Computed properties of CaSc2Te4 (I422)

This crystal was derived from CaAl2Te4 (I422) by replacing Al by Sc.

Structure relaxed by HSE06 in the program VASP. Relaxed separately: r2SCAN (VASP), the machine-learned potential PET-OMat-S and r2SCAN+rVV10 (VASP).

Computing times, on virtual CPUs of a shared AMD EPYC server
Method | k-points | One run
HSE06 (VASP) | 2×2×2 | 8.8 min on 2 CPUs
r2SCAN (VASP) | 5×5×5 | 6.5 min on 1 CPU
r2SCAN+rVV10 (VASP) | 5×5×5 | 5.4 min on 4 CPUs
MS-B86bl (VASP) | 5×5×5 | 4.4 min on 1 CPU
B1WC (VASP) | 3×3×3 | 7.9 min on 16 CPUs
PET-OMat-S | n/a | under 1 s on 1 CPU
One run is the wall time to compute the 7-atom cell from scratch, at fixed geometry with those k-points, plus any analysis of its bands, orbitals and charges, which differs between methods. Semilocal runs correct the energies, forces and stresses of HSE06 (VASP) and B1WC (VASP) for a coarse k-mesh, and a single run's time leaves them out.

A machine-learned potential finds that this structure, once disturbed, distorts and gains at least 99 meV per atom. Spin-orbit coupling is left out of the properties listed below, though the crystal holds Te. The HSE06 k-mesh is coarse, which can put its gap about 0.1 eV off.

The crystal is tetragonal (I422). Its primitive cell in POSCAR format:
CaSc2Te4
1.0
-6.8021 -0.2287 0
3.12 -6.0486 0
1.841 3.1387 5.7515
Sc Ca Te
2 1 4
Direct
0.5 0 0.5
0 0.5 0.5
0 0 0
0.9351 0.4351 0.8701
0.4351 0.5649 0.5
0.5649 0.0649 0.1299
0.0649 0.9351 0.5

Property | HSE06 | r2SCAN | PET-OMat-S | r2SCAN+rVV10
Band gap (eV) | 1.55 | 1.08 | n/a | 1.01
Formation energy (eV/atom) | −1.285 | −1.297 | −1.094 | −1.277
Volume per atom (Å³) | 34.39 | 34.73 | 34.31 | 33.84
Harmonic-mean electron mass (m_e) | n/a | 1.020 | n/a | 1.039
Harmonic-mean hole mass (m_e) | n/a | 0.67 | n/a | 0.65
Highest TO phonon at Γ (cm⁻¹) | n/a | n/a | 255 | n/a

In HSE06 the gap is direct; the valence edge is mainly Te p; the conduction edge is mainly Sc d. PBEsol in the program VASP disagrees on the band gap, giving 0.58 eV. Local-orbital AM05 in the program SIESTA disagrees on the band gap, giving 0.61 eV. LDA in the program GPAW has no result, as it didn't converge within the allowed steps.

At 0 K, HSE06 finds it unstable against strain.